Crystal record: SrMgCuF8 (Cm)

SrMgCuF8 was modelled from Ca2CuF8 (C2/m) by replacing Ca by Mg, then replacing 50% of the Mg by Sr in an ordered pattern.

How was it computed?
The geometry is from PBEsol (GPAW, 600 eV cutoff) under symmetry constraints. Single-point runs followed with the hybrid HSE06 (VASP) and local-orbital LDA+U (SIESTA; U = 5 eV on Cu 3d).

Computing times, on virtual CPUs of a shared Intel Xeon server
Method | k-points | One run
PBEsol (GPAW) | 5×5×6 | 3.7 min on 8 CPUs
LDA+U (SIESTA) | 5×5×6 | not given
r2SCAN (VASP) | 5×5×6 | not given
mTASK (VASP) | 5×5×6 | not given
r2SCAN0 (VASP) | 3×3×4 | not given
HSE06 (VASP) | 3×3×4 | not given
PBEsol+DMFT (w2dynamics) | 8×6×6 | not given
One run is the wall time to compute the 11-atom cell from scratch, at fixed geometry with those k-points, plus any analysis of its bands, orbitals and charges, which differs between methods. DMFT's k-points and times are for primitive cells, which can have fewer atoms, and one run covers its bands and all the iterations of its loop.

The cell's proportions changed by 25% as it relaxed. A machine-learned potential finds that this structure, once disturbed, distorts and gains at least 27 meV per atom. The spins were started parallel, and another order may lie lower.

What does the calculation predict?
Property | PBEsol | HSE06 | LDA+U
Band gap (eV) | 0.27 | 1.61 | 0.39
Formation energy (eV/atom) | −2.413 | n/a | n/a
Spin moment per atom (μB) | 0.09 | 0.09 | 0.09
Volume per atom (Å³) | 13.60 | n/a | n/a

The PBEsol gap is so narrow that the bands may be crossed or inverted. r2SCAN0 typically makes a semiconductor's gap 0.7 eV too wide. The hybrid r2SCAN0 in the program VASP disagrees on the band gap, giving 2.44 eV. Dynamical mean-field theory (PBEsol+DMFT in w2dynamics; U = 9.4 eV and J = 0.98 eV on Cu d; a static U of 12 eV on F p) describes the paramagnet at 600 K. Such results depend on U and J, and a gap is typically 0.6 eV off. The paramagnet is an insulator, whose states are 39% Cu d just below the gap and 31% just above. It has a gap of about 0.4 eV and unscreened d moments of up to 0.9 μB.

What is known of its stability?
At 0 K, the machine-learned potential SevenNet-l3i5 finds it unstable, with imaginary vibration at the zone centre (down to 84i cm⁻¹).

Where are the atoms?
The crystal is monoclinic (Cm). Its primitive cell in fractional coordinates:
a, b, c = 5.933, 5.933, 4.595 Å; α, β, γ = 75.87°, 75.87°, 76.64°
F 0.1368 0.1368 0.6382
F 0.833 0.833 0.3529
F 0.4569 0.4569 0.3034
F 0.6208 0.6208 0.7179
F 0.9271 0.2849 0.1231
F 0.0311 0.6941 0.8898
F 0.6941 0.0311 0.8898
F 0.2849 0.9271 0.1231
Sr 0.3511 0.3511 0.8631
Mg 0.6729 0.6729 0.0955
Cu 0.9912 0.9912 0.0033